Relaxed structures: In3GaTeSe3

In In3GaTeSe3, one Ga atom in 4 was replaced by Si, Zn or Sn. All runs used one cell of 32 atoms, in which the atoms and the lattice relaxed.

In3GaTeSe3 (R3m), relaxed in r2SCAN+D3(BJ) (our DFT code):
{"group": "R3m", "cell": {"a": 4.03, "c": 50.699}, "sites": [["Ga", "3a", 0, 0, 0.9992], ["In", "3a", 0, 0, 0.0509], ["In", "3a", 0, 0, 0.5039], ["In", "3a", 0, 0, 0.5586], ["Se", "3a", 0, 0, 0.3122], ["Se", "3a", 0, 0, 0.409], ["Se", "3a", 0, 0, 0.9168], ["Te", "3a", 0, 0, 0.8071]]}

In3GaTeSe3 (R3m), relaxed in rVV10 (our DFT code):
{"group": "R3m", "cell": {"a": 4.133, "c": 50.064}, "sites": [["Ga", "3a", 0, 0, 0.0017], ["In", "3a", 0, 0, 0.4405], ["In", "3a", 0, 0, 0.497], ["In", "3a", 0, 0, 0.9483], ["Se", "3a", 0, 0, 0.0817], ["Se", "3a", 0, 0, 0.5895], ["Se", "3a", 0, 0, 0.6893], ["Te", "3a", 0, 0, 0.1944]]}

In3GaTeSe3 (R3m), relaxed in optPBE-vdW (VASP):
{"group": "R3m", "cell": {"a": 4.128, "c": 51.329}, "sites": [["Ga", "3a", 0, 0, 0.0009], ["In", "3a", 0, 0, 0.4413], ["In", "3a", 0, 0, 0.4964], ["In", "3a", 0, 0, 0.9488], ["Se", "3a", 0, 0, 0.0831], ["Se", "3a", 0, 0, 0.5907], ["Se", "3a", 0, 0, 0.688], ["Te", "3a", 0, 0, 0.1931]]}

In3GaTeSe3 (R3m), relaxed in HSE06+D3(BJ) (our DFT code):
{"group": "R3m", "cell": {"a": 3.986, "c": 49.207}, "sites": [["Ga", "3a", 0, 0, 0.0012], ["In", "3a", 0, 0, 0.441], ["In", "3a", 0, 0, 0.4969], ["In", "3a", 0, 0, 0.9482], ["Se", "3a", 0, 0, 0.0821], ["Se", "3a", 0, 0, 0.5893], ["Se", "3a", 0, 0, 0.689], ["Te", "3a", 0, 0, 0.1946]]}

Si substituting for Ga in In3GaTeSe3 (R3m), 1 in 4, spin-polarized, relaxed in r2SCAN+D3(BJ) (our DFT code):
{"group": "R3m", "cell": {"a": 8.099, "c": 50.433}, "sites": [["Ga", "9b", 0.1707, 0.3414, 0.3344], ["In", "3a", 0, 0, 0.4413], ["In", "3a", 0, 0, 0.4963], ["In", "3a", 0, 0, 0.9502], ["In", "9b", 0.0003, 0.5001, 0.441], ["In", "9b", 0.0005, 0.5003, 0.4961], ["In", "9b", 0.1695, 0.3389, 0.2825], ["Se", "3a", 0, 0, 0.083], ["Se", "3a", 0, 0, 0.5897], ["Se", "3a", 0, 0, 0.6891], ["Se", "9b", 0.0011, 0.5005, 0.0829], ["Se", "9b", 0.002, 0.501, 0.592], ["Se", "9b", 0.0164, 0.5082, 0.6866], ["Si", "3a", 0, 0, 0.0021], ["Te", "3a", 0, 0, 0.1928], ["Te", "9b", 0.1669, 0.3338, 0.5262]]}

Si substituting for Ga in In3GaTeSe3 (R3m), 1 in 4, spin-polarized, relaxed in rVV10 (our DFT code):
{"group": "R3m", "cell": {"a": 8.291, "c": 49.964}, "sites": [["Ga", "9b", 0.1718, 0.3437, 0.3352], ["In", "3a", 0, 0, 0.4407], ["In", "3a", 0, 0, 0.4972], ["In", "3a", 0, 0, 0.9491], ["In", "9b", 0.0006, 0.5003, 0.4402], ["In", "9b", 0.0013, 0.5006, 0.4969], ["In", "9b", 0.169, 0.338, 0.2816], ["Se", "3a", 0, 0, 0.0818], ["Se", "3a", 0, 0, 0.5882], ["Se", "3a", 0, 0, 0.6909], ["Se", "9b", 0.0018, 0.5009, 0.0814], ["Se", "9b", 0.0022, 0.5011, 0.5903], ["Se", "9b", 0.0226, 0.5113, 0.6881], ["Si", "3a", 0, 0, 0.0024], ["Te", "3a", 0, 0, 0.1941], ["Te", "9b", 0.1668, 0.3337, 0.5279]]}

Si substituting for Ga in In3GaTeSe3 (R3m), 1 in 4, spin-polarized, relaxed in optPBE-vdW (VASP):
{"group": "R3m", "cell": {"a": 8.288, "c": 51.277}, "sites": [["Ga", "9b", 0.1721, 0.3442, 0.3345], ["In", "3a", 0, 0, 0.4414], ["In", "3a", 0, 0, 0.4965], ["In", "3a", 0, 0, 0.9497], ["In", "9b", 0.0001, 0.5001, 0.441], ["In", "9b", 0.0006, 0.5003, 0.4963], ["In", "9b", 0.1692, 0.3385, 0.2821], ["Se", "3a", 0, 0, 0.0831], ["Se", "3a", 0, 0, 0.5894], ["Se", "3a", 0, 0, 0.6897], ["Se", "9b", 0.0014, 0.5007, 0.0829], ["Se", "9b", 0.0026, 0.5013, 0.5916], ["Se", "9b", 0.0235, 0.5117, 0.6868], ["Si", "3a", 0, 0, 0.0017], ["Te", "3a", 0, 0, 0.1928], ["Te", "9b", 0.1669, 0.3337, 0.5263]]}

Zn substituting for Ga in In3GaTeSe3 (R3m), 1 in 4, relaxed in r2SCAN+D3(BJ) (our DFT code):
{"group": "R3m", "cell": {"a": 8.09, "c": 49.802}, "sites": [["Ga", "9b", 0.1698, 0.3397, 0.3321], ["In", "3a", 0, 0, 0.0489], ["In", "3a", 0, 0, 0.5036], ["In", "3a", 0, 0, 0.5594], ["In", "9b", 0.0005, 0.5002, 0.5034], ["In", "9b", 0.1667, 0.3334, 0.8925], ["In", "9b", 0.1681, 0.3363, 0.3849], ["Se", "3a", 0, 0, 0.3131], ["Se", "3a", 0, 0, 0.4092], ["Se", "3a", 0, 0, 0.9175], ["Se", "9b", 0.0004, 0.5002, 0.9176], ["Se", "9b", 0.0046, 0.5023, 0.3123], ["Se", "9b", 0.1681, 0.3362, 0.743], ["Te", "3a", 0, 0, 0.8062], ["Te", "9b", 0.1668, 0.3336, 0.1398], ["Zn", "3a", 0, 0, 0.9964]]}

Zn substituting for Ga in In3GaTeSe3 (R3m), 1 in 4, relaxed in rVV10 (our DFT code):
{"group": "R3m", "cell": {"a": 8.275, "c": 49.591}, "sites": [["Ga", "9b", 0.1696, 0.3392, 0.3316], ["In", "3a", 0, 0, 0.049], ["In", "3a", 0, 0, 0.5029], ["In", "3a", 0, 0, 0.56], ["In", "9b", 0.0006, 0.5003, 0.5027], ["In", "9b", 0.1668, 0.3336, 0.8931], ["In", "9b", 0.1683, 0.3366, 0.3858], ["Se", "3a", 0, 0, 0.3118], ["Se", "3a", 0, 0, 0.4106], ["Se", "3a", 0, 0, 0.9186], ["Se", "9b", 0.0005, 0.5002, 0.9187], ["Se", "9b", 0.0045, 0.5023, 0.311], ["Se", "9b", 0.1683, 0.3367, 0.7443], ["Te", "3a", 0, 0, 0.8049], ["Te", "9b", 0.1668, 0.3335, 0.1385], ["Zn", "3a", 0, 0, 0.9954]]}

Zn substituting for Ga in In3GaTeSe3 (R3m), 1 in 4, relaxed in optPBE-vdW (VASP):
{"group": "R3m", "cell": {"a": 8.273, "c": 50.633}, "sites": [["Ga", "9b", 0.1697, 0.3393, 0.3323], ["In", "3a", 0, 0, 0.0488], ["In", "3a", 0, 0, 0.5034], ["In", "3a", 0, 0, 0.5593], ["In", "9b", 0.0005, 0.5003, 0.5032], ["In", "9b", 0.1668, 0.3335, 0.8925], ["In", "9b", 0.1683, 0.3366, 0.3853], ["Se", "3a", 0, 0, 0.3129], ["Se", "3a", 0, 0, 0.4095], ["Se", "3a", 0, 0, 0.9174], ["Se", "9b", 0.0003, 0.5002, 0.9175], ["Se", "9b", 0.0054, 0.5027, 0.3121], ["Se", "9b", 0.1682, 0.3364, 0.7433], ["Te", "3a", 0, 0, 0.8061], ["Te", "9b", 0.1667, 0.3334, 0.1397], ["Zn", "3a", 0, 0, 0.996]]}

Zn substituting for Ga in In3GaTeSe3 (R3m), 1 in 4, relaxed in HSE06+D3(BJ) (our DFT code):
{"group": "R3m", "cell": {"a": 8.007, "c": 48.375}, "sites": [["Ga", "9b", 0.0062, 0.5031, 0.0015], ["In", "3a", 0, 0, 0.4403], ["In", "3a", 0, 0, 0.4971], ["In", "3a", 0, 0, 0.95], ["In", "9b", 0, 0.5, 0.4406], ["In", "9b", 0.0028, 0.5014, 0.9476], ["In", "9b", 0.167, 0.334, 0.8308], ["Se", "3a", 0, 0, 0.0815], ["Se", "3a", 0, 0, 0.5891], ["Se", "3a", 0, 0, 0.6878], ["Se", "9b", 0.003, 0.5015, 0.5886], ["Se", "9b", 0.167, 0.3341, 0.4148], ["Se", "9b", 0.1694, 0.3389, 0.0221], ["Te", "3a", 0, 0, 0.1956], ["Te", "9b", 0.0004, 0.5002, 0.1952], ["Zn", "3a", 0, 0, 0.0043]]}

Sn substituting for Ga in In3GaTeSe3 (R3m), 1 in 4, spin-polarized, relaxed in r2SCAN+D3(BJ) (our DFT code) (doubtful):
{"group": "R3m", "cell": {"a": 8.152, "c": 50.581}, "sites": [["Ga", "9b", 0.1684, 0.3367, 0.333], ["In", "3a", 0, 0, 0.0528], ["In", "3a", 0, 0, 0.504], ["In", "3a", 0, 0, 0.5589], ["In", "9b", 0.0001, 0.5001, 0.5586], ["In", "9b", 0.0007, 0.5003, 0.5038], ["In", "9b", 0.1674, 0.3348, 0.3848], ["Se", "3a", 0, 0, 0.3134], ["Se", "3a", 0, 0, 0.4087], ["Se", "3a", 0, 0, 0.9167], ["Se", "9b", 0.0011, 0.5005, 0.9164], ["Se", "9b", 0.0027, 0.5013, 0.4098], ["Se", "9b", 0.031, 0.5155, 0.3106], ["Sn", "3a", 0, 0, 0.9955], ["Te", "3a", 0, 0, 0.8073], ["Te", "9b", 0.1668, 0.3336, 0.1408]]}

Sn substituting for Ga in In3GaTeSe3 (R3m), 1 in 4, spin-polarized, relaxed in rVV10 (our DFT code):
{"group": "R3m", "cell": {"a": 8.342, "c": 50.084}, "sites": [["Ga", "9b", 0.0022, 0.5011, 0.0009], ["In", "3a", 0, 0, 0.4403], ["In", "3a", 0, 0, 0.4968], ["In", "3a", 0, 0, 0.9467], ["In", "9b", 0.0004, 0.5002, 0.4406], ["In", "9b", 0.0014, 0.5007, 0.9474], ["In", "9b", 0.167, 0.3339, 0.8304], ["Se", "3a", 0, 0, 0.082], ["Se", "3a", 0, 0, 0.5896], ["Se", "3a", 0, 0, 0.6883], ["Se", "9b", 0.1674, 0.3347, 0.4155], ["Se", "9b", 0.1681, 0.3362, 0.9219], ["Se", "9b", 0.1827, 0.3654, 0.0242], ["Sn", "3a", 0, 0, 0.006], ["Te", "3a", 0, 0, 0.1942], ["Te", "9b", 0.0003, 0.5002, 0.194]]}

Sn substituting for Ga in In3GaTeSe3 (R3m), 1 in 4, spin-polarized, relaxed in optPBE-vdW (VASP):
{"group": "R3m", "cell": {"a": 8.335, "c": 51.454}, "sites": [["Ga", "9b", 0.0027, 0.5014, 0.0003], ["In", "3a", 0, 0, 0.4412], ["In", "3a", 0, 0, 0.4963], ["In", "3a", 0, 0, 0.9468], ["In", "9b", 0.0002, 0.5001, 0.4414], ["In", "9b", 0.0014, 0.5007, 0.9482], ["In", "9b", 0.1669, 0.3338, 0.8298], ["Se", "3a", 0, 0, 0.0835], ["Se", "3a", 0, 0, 0.591], ["Se", "3a", 0, 0, 0.6869], ["Se", "9b", 0.1672, 0.3343, 0.417], ["Se", "9b", 0.1686, 0.3373, 0.9233], ["Se", "9b", 0.1819, 0.3637, 0.0229], ["Sn", "3a", 0, 0, 0.0046], ["Te", "3a", 0, 0, 0.1927], ["Te", "9b", 0.0003, 0.5001, 0.1926]]}

Sn substituting for Ga in In3GaTeSe3 (R3m), 1 in 4, spin-polarized, relaxed in HSE06+D3(BJ) (our DFT code):
{"group": "R3m", "cell": {"a": 8.055, "c": 49.123}, "sites": [["Ga", "9b", 0.0024, 0.5012, 0.0005], ["In", "3a", 0, 0, 0.4406], ["In", "3a", 0, 0, 0.4967], ["In", "3a", 0, 0, 0.9471], ["In", "9b", 0.0014, 0.5007, 0.9475], ["In", "9b", 0.1667, 0.3335, 0.7743], ["In", "9b", 0.1671, 0.3342, 0.8304], ["Se", "3a", 0, 0, 0.0821], ["Se", "3a", 0, 0, 0.5894], ["Se", "3a", 0, 0, 0.6877], ["Se", "9b", 0.1672, 0.3345, 0.922], ["Se", "9b", 0.1674, 0.3349, 0.4157], ["Se", "9b", 0.1828, 0.3656, 0.0238], ["Sn", "3a", 0, 0, 0.0058], ["Te", "3a", 0, 0, 0.1945], ["Te", "9b", 0.0004, 0.5002, 0.1942]]}
